Relaxed structures: Ge3SnSe2Te2

A uniaxial stress strained Ge3SnSe2Te2 along [110]. Positive strain is tensile. Indices refer to the conventional cell of the ordered crystal (P4mm). The atoms and the rest of the lattice relaxed, so that the only stress is the imposed one.

Ge3SnSe2Te2 (P4mm), unstable to distortion according to a learned potential, relaxed in HSE06 (VASP):
{"group": "P4mm", "cell": {"a": 4.175, "c": 12.04}, "sites": [["Ge", "1a", 0, 0, 0.4775], ["Ge", "1b", 0.5, 0.5, 0.2393], ["Ge", "1b", 0.5, 0.5, 0.7331], ["Se", "1a", 0, 0, 0.2634], ["Se", "1b", 0.5, 0.5, 0.0257], ["Sn", "1a", 0, 0, 0.0022], ["Te", "1a", 0, 0, 0.7539], ["Te", "1b", 0.5, 0.5, 0.5049]]}

Ge3SnSe2Te2 (P4mm), unstable to distortion according to a learned potential, relaxed in mBEEF (VASP):
{"group": "P4mm", "cell": {"a": 4.175, "c": 12.021}, "sites": [["Ge", "1a", 0, 0, 0.4798], ["Ge", "1b", 0.5, 0.5, 0.2405], ["Ge", "1b", 0.5, 0.5, 0.7321], ["Se", "1a", 0, 0, 0.2638], ["Se", "1b", 0.5, 0.5, 0.0259], ["Sn", "1a", 0, 0, 0.0024], ["Te", "1a", 0, 0, 0.7525], ["Te", "1b", 0.5, 0.5, 0.5031]]}

Ge3SnSe2Te2 (P4mm), -1.6% uniaxial strain along [110], relaxed in HSE06 (VASP):
{"group": "Cmm2", "cell": {"a": 5.809, "b": 5.906, "c": 12.053}, "sites": [["Ge", "2a", 0, 0, 0.5226], ["Ge", "2b", 0, 0.5, 0.2673], ["Ge", "2b", 0, 0.5, 0.76], ["Se", "2a", 0, 0, 0.7367], ["Se", "2b", 0, 0.5, 0.9741], ["Sn", "2a", 0, 0, 0.9978], ["Te", "2a", 0, 0, 0.2461], ["Te", "2b", 0, 0.5, 0.4954]]}

Ge3SnSe2Te2 (P4mm), -1.6% uniaxial strain along [110], relaxed in PBEsol (VASP):
{"group": "Cmm2", "cell": {"a": 5.752, "b": 5.849, "c": 11.826}, "sites": [["Ge", "2a", 0, 0, 0.518], ["Ge", "2b", 0, 0.5, 0.2605], ["Ge", "2b", 0, 0.5, 0.759], ["Se", "2a", 0, 0, 0.7388], ["Se", "2b", 0, 0.5, 0.9821], ["Sn", "2a", 0, 0, 0.9962], ["Te", "2a", 0, 0, 0.2492], ["Te", "2b", 0, 0.5, 0.4962]]}

Ge3SnSe2Te2 (P4mm), -1.6% uniaxial strain along [110], relaxed in r2SCAN (VASP):
{"group": "Cmm2", "cell": {"a": 5.826, "b": 5.923, "c": 12.123}, "sites": [["Ge", "2a", 0, 0, 0.5243], ["Ge", "2b", 0, 0.5, 0.268], ["Ge", "2b", 0, 0.5, 0.761], ["Se", "2a", 0, 0, 0.7366], ["Se", "2b", 0, 0.5, 0.9729], ["Sn", "2a", 0, 0, 0.9981], ["Te", "2a", 0, 0, 0.2442], ["Te", "2b", 0, 0.5, 0.4949]]}

Ge3SnSe2Te2 (P4mm), -1.6% uniaxial strain along [110], relaxed in mBEEF (VASP):
{"group": "Cmm2", "cell": {"a": 5.813, "b": 5.906, "c": 12.165}, "sites": [["Ge", "2a", 0, 0, 0.5235], ["Ge", "2b", 0, 0.5, 0.2735], ["Ge", "2b", 0, 0.5, 0.7586], ["Se", "2a", 0, 0, 0.7349], ["Se", "2b", 0, 0.5, 0.9694], ["Sn", "2a", 0, 0, 0.9974], ["Te", "2a", 0, 0, 0.2448], ["Te", "2b", 0, 0.5, 0.4978]]}

Ge3SnSe2Te2 (P4mm), -0.8% uniaxial strain along [110], relaxed in HSE06 (VASP):
{"group": "Cmm2", "cell": {"a": 5.856, "b": 5.905, "c": 12.046}, "sites": [["Ge", "2a", 0, 0, 0.5225], ["Ge", "2b", 0, 0.5, 0.2671], ["Ge", "2b", 0, 0.5, 0.7604], ["Se", "2a", 0, 0, 0.7367], ["Se", "2b", 0, 0.5, 0.9742], ["Sn", "2a", 0, 0, 0.9978], ["Te", "2a", 0, 0, 0.2461], ["Te", "2b", 0, 0.5, 0.4952]]}

Ge3SnSe2Te2 (P4mm), -0.8% uniaxial strain along [110], relaxed in PBEsol (VASP):
{"group": "Cmm2", "cell": {"a": 5.799, "b": 5.847, "c": 11.825}, "sites": [["Ge", "2a", 0, 0, 0.518], ["Ge", "2b", 0, 0.5, 0.2606], ["Ge", "2b", 0, 0.5, 0.7593], ["Se", "2a", 0, 0, 0.7388], ["Se", "2b", 0, 0.5, 0.982], ["Sn", "2a", 0, 0, 0.9962], ["Te", "2a", 0, 0, 0.2492], ["Te", "2b", 0, 0.5, 0.4961]]}

Ge3SnSe2Te2 (P4mm), -0.8% uniaxial strain along [110], relaxed in r2SCAN (VASP):
{"group": "Cmm2", "cell": {"a": 5.873, "b": 5.923, "c": 12.116}, "sites": [["Ge", "2a", 0, 0, 0.5242], ["Ge", "2b", 0, 0.5, 0.2679], ["Ge", "2b", 0, 0.5, 0.7613], ["Se", "2a", 0, 0, 0.7365], ["Se", "2b", 0, 0.5, 0.973], ["Sn", "2a", 0, 0, 0.9982], ["Te", "2a", 0, 0, 0.2442], ["Te", "2b", 0, 0.5, 0.4947]]}

Ge3SnSe2Te2 (P4mm), +0.8% uniaxial strain along [110], relaxed in HSE06 (VASP):
{"group": "Cmm2", "cell": {"a": 5.903, "b": 5.95, "c": 12.036}, "sites": [["Ge", "2a", 0, 0, 0.4775], ["Ge", "2b", 0, 0.5, 0.239], ["Ge", "2b", 0, 0.5, 0.7332], ["Se", "2a", 0, 0, 0.2635], ["Se", "2b", 0, 0.5, 0.0256], ["Sn", "2a", 0, 0, 0.0021], ["Te", "2a", 0, 0, 0.754], ["Te", "2b", 0, 0.5, 0.505]]}

Ge3SnSe2Te2 (P4mm), +0.8% uniaxial strain along [110], relaxed in PBEsol (VASP):
{"group": "Cmm2", "cell": {"a": 5.844, "b": 5.892, "c": 11.823}, "sites": [["Ge", "2a", 0, 0, 0.482], ["Ge", "2b", 0, 0.5, 0.2402], ["Ge", "2b", 0, 0.5, 0.7393], ["Se", "2a", 0, 0, 0.2614], ["Se", "2b", 0, 0.5, 0.0183], ["Sn", "2a", 0, 0, 0.0038], ["Te", "2a", 0, 0, 0.751], ["Te", "2b", 0, 0.5, 0.504]]}

Ge3SnSe2Te2 (P4mm), +0.8% uniaxial strain along [110], relaxed in r2SCAN (VASP):
{"group": "Cmm2", "cell": {"a": 5.92, "b": 5.968, "c": 12.106}, "sites": [["Ge", "2a", 0, 0, 0.4758], ["Ge", "2b", 0, 0.5, 0.2381], ["Ge", "2b", 0, 0.5, 0.7323], ["Se", "2a", 0, 0, 0.2638], ["Se", "2b", 0, 0.5, 0.0268], ["Sn", "2a", 0, 0, 0.0017], ["Te", "2a", 0, 0, 0.7559], ["Te", "2b", 0, 0.5, 0.5055]]}

Ge3SnSe2Te2 (P4mm), +1.6% uniaxial strain along [110], relaxed in HSE06 (VASP):
{"group": "Cmm2", "cell": {"a": 5.9, "b": 5.998, "c": 12.029}, "sites": [["Ge", "2a", 0, 0, 0.4775], ["Ge", "2b", 0, 0.5, 0.2388], ["Ge", "2b", 0, 0.5, 0.7333], ["Se", "2a", 0, 0, 0.2636], ["Se", "2b", 0, 0.5, 0.0255], ["Sn", "2a", 0, 0, 0.0021], ["Te", "2a", 0, 0, 0.754], ["Te", "2b", 0, 0.5, 0.5052]]}

Ge3SnSe2Te2 (P4mm), +1.6% uniaxial strain along [110], relaxed in PBEsol (VASP):
{"group": "Cmm2", "cell": {"a": 5.842, "b": 5.939, "c": 11.821}, "sites": [["Ge", "2a", 0, 0, 0.4819], ["Ge", "2b", 0, 0.5, 0.24], ["Ge", "2b", 0, 0.5, 0.7392], ["Se", "2a", 0, 0, 0.2615], ["Se", "2b", 0, 0.5, 0.0184], ["Sn", "2a", 0, 0, 0.0038], ["Te", "2a", 0, 0, 0.7511], ["Te", "2b", 0, 0.5, 0.5041]]}

Ge3SnSe2Te2 (P4mm), +1.6% uniaxial strain along [110], relaxed in r2SCAN (VASP):
{"group": "Cmm2", "cell": {"a": 5.919, "b": 6.015, "c": 12.103}, "sites": [["Ge", "2a", 0, 0, 0.4758], ["Ge", "2b", 0, 0.5, 0.2378], ["Ge", "2b", 0, 0.5, 0.7324], ["Se", "2a", 0, 0, 0.264], ["Se", "2b", 0, 0.5, 0.0268], ["Sn", "2a", 0, 0, 0.0016], ["Te", "2a", 0, 0, 0.7559], ["Te", "2b", 0, 0.5, 0.5057]]}

Ge3SnSe2Te2 (P4mm), +1.6% uniaxial strain along [110], relaxed in mBEEF (VASP):
{"group": "Cmm2", "cell": {"a": 5.893, "b": 6.002, "c": 12.121}, "sites": [["Ge", "2a", 0, 0, 0.476], ["Ge", "2b", 0, 0.5, 0.2456], ["Ge", "2b", 0, 0.5, 0.7261], ["Se", "2a", 0, 0, 0.2651], ["Se", "2b", 0, 0.5, 0.0317], ["Sn", "2a", 0, 0, 0.0019], ["Te", "2a", 0, 0, 0.7527], ["Te", "2b", 0, 0.5, 0.501]]}

Ge3SnSe2Te2 (P4mm), +1.6% uniaxial strain along [110], other dimensions held, relaxed in HSE06 (VASP):
{"group": "Cmm2", "cell": {"a": 5.903, "b": 5.998, "c": 12.042}, "sites": [["Ge", "2a", 0, 0, 0.4773], ["Ge", "2b", 0, 0.5, 0.2388], ["Ge", "2b", 0, 0.5, 0.7331], ["Se", "2a", 0, 0, 0.2636], ["Se", "2b", 0, 0.5, 0.0258], ["Sn", "2a", 0, 0, 0.0021], ["Te", "2a", 0, 0, 0.7541], ["Te", "2b", 0, 0.5, 0.5052]]}

Ge3SnSe2Te2 (P4mm), +1.6% uniaxial strain along [110], other dimensions held, relaxed in PBEsol (VASP):
{"group": "Cmm2", "cell": {"a": 5.845, "b": 5.939, "c": 11.826}, "sites": [["Ge", "2a", 0, 0, 0.4818], ["Ge", "2b", 0, 0.5, 0.24], ["Ge", "2b", 0, 0.5, 0.7391], ["Se", "2a", 0, 0, 0.2615], ["Se", "2b", 0, 0.5, 0.0185], ["Sn", "2a", 0, 0, 0.0038], ["Te", "2a", 0, 0, 0.7511], ["Te", "2b", 0, 0.5, 0.5041]]}

Ge3SnSe2Te2 (P4mm), +1.6% uniaxial strain along [110], other dimensions held, relaxed in r2SCAN (VASP):
{"group": "Cmm2", "cell": {"a": 5.921, "b": 6.015, "c": 12.114}, "sites": [["Ge", "2a", 0, 0, 0.4756], ["Ge", "2b", 0, 0.5, 0.2378], ["Ge", "2b", 0, 0.5, 0.7322], ["Se", "2a", 0, 0, 0.264], ["Se", "2b", 0, 0.5, 0.027], ["Sn", "2a", 0, 0, 0.0016], ["Te", "2a", 0, 0, 0.7561], ["Te", "2b", 0, 0.5, 0.5057]]}

Ge3SnSe2Te2 (P4mm), +1.6% uniaxial strain along [110], other dimensions held, relaxed in mBEEF (VASP):
{"group": "Cmm2", "cell": {"a": 5.908, "b": 6.002, "c": 12.083}, "sites": [["Ge", "2a", 0, 0, 0.4764], ["Ge", "2b", 0, 0.5, 0.2407], ["Ge", "2b", 0, 0.5, 0.7266], ["Se", "2a", 0, 0, 0.2654], ["Se", "2b", 0, 0.5, 0.0301], ["Sn", "2a", 0, 0, 0.0031], ["Te", "2a", 0, 0, 0.7554], ["Te", "2b", 0, 0.5, 0.5023]]}
